Relaxed structures: VPt2Se6

The amount of In in VPt2Se6 was varied, by putting it in place of one Pt atom in cells of 27 and 18 atoms. In each cell the atoms and the lattice relaxed.

VPt2Se6 (P-31m), spin-polarized, relaxed in rVV10:
{"group": "P-31m", "cell": {"a": 6.484, "c": 5.402}, "sites": [["Pt", "2c", "1/3", "2/3", 0], ["Se", "6k", 0, 0.3295, 0.2561], ["V", "1a", 0, 0, 0]]}

In substituting for Pt in VPt2Se6 (P-31m), 16.7% In, spin-polarized, relaxed in rVV10:
{"group": "R32", "cell": {"a": 11.301, "c": 16.412}, "sites": [["In", "3b", 0, 0, 0.5], ["Pt", "6c", 0, 0, 0.1653], ["Pt", "9e", 0, 0.3359, 0.5], ["Se", "18f", 0.094, 0.5472, 0.0764], ["Se", "18f", 0.1086, 0.8844, 0.7518], ["Se", "18f", 0.1098, 0.5564, 0.7487], ["V", "9e", 0, 0.6746, 0.5]]}

In substituting for Pt in VPt2Se6 (P-31m), 25% In, spin-polarized, relaxed in rVV10:
{"group": "P312", "cell": {"a": 6.564, "c": 10.86}, "sites": [["In", "1c", "1/3", "2/3", 0], ["Pt", "1d", "1/3", "2/3", 0.5], ["Pt", "1e", "2/3", "1/3", 0], ["Pt", "1f", "2/3", "1/3", 0.5], ["Se", "6l", 0.0004, 0.3302, 0.6252], ["Se", "6l", 0.3301, 0.0305, 0.1339], ["V", "1a", 0, 0, 0], ["V", "1b", 0, 0, 0.5]]}
